Monoclinic Cd2GeSiAs2P2 from first principles

This crystal was built from Cd2GeSiP4 (I-4) by replacing 50% of the P by As in an ordered pattern.

Method
We optimised the atoms and lattice with plane-wave r2SCAN in our DFT code, keeping the symmetry. We then ran the hybrid HSE06 (VASP) on the result. For comparison we relaxed it with PBEsol (our DFT code).

Computing times, on virtual CPUs of a shared AMD EPYC server
Method | k-points | One run
r2SCAN (our DFT code) | 6×6×6 | 2.3 min on 1 CPU
PBEsol (our DFT code) | 6×6×6 | 87 s on 1 CPU
TASK (VASP) | 6×6×6 | not given
r2SCAN+SOC (our DFT code) | 6×6×6 | 3 min on 2 CPUs
PBE0 (VASP) | 3×3×3 | not given
HSE06 (VASP) | 3×3×3 | not given
One run is the wall time to compute the 8-atom cell from scratch, at fixed geometry with those k-points, plus any analysis of its bands, orbitals and charges, which differs between methods.

The formation energy's elemental references include orthorhombic P.

Structure
The crystal is monoclinic, C2 (No. 5), with a = 8.243 Å, b = 10.892 Å, c = 5.794 Å, β = 134.6°. Its sites are Si 2b (0, 0.2544, 1/2); P 4c (0.207, 0.3721, 0.463); As 4c (0.257, 0.6280, 0.038); Ge 2a (0, 0.4972, 0); Cd 2a (0, 0.9909, 0), 2b (0, 0.7573, 1/2).

Properties
Property | r2SCAN | HSE06 | PBEsol
Band gap (eV) | 1.18 | 1.59 | 0.75
Formation energy (eV/atom) | −0.200 | n/a | −0.111
Volume per atom (Å³) | 23.17 | n/a | 22.84
Bulk modulus (GPa) | n/a | n/a | 70
Harmonic-mean electron mass (m_e) | 0.098 | n/a | 0.068
Harmonic-mean hole mass (m_e) | 0.20 | n/a | 0.15

In r2SCAN the gap is direct; the valence edge is mainly P p and As p. PBE0 typically makes a semiconductor's gap 0.5 eV too wide. The hybrid PBE0 in the program VASP disagrees on the band gap, giving 2.19 eV. TASK in the program VASP disagrees on the harmonic-mean electron mass, giving 0.228 m_e.

Stability
At 0 K, r2SCAN finds no imaginary vibration at the zone centre. Its r2SCAN energy of mixing from Cd2GeSiP4 and Cd2GeSiAs4 in the I-4 structure is +6 meV/atom.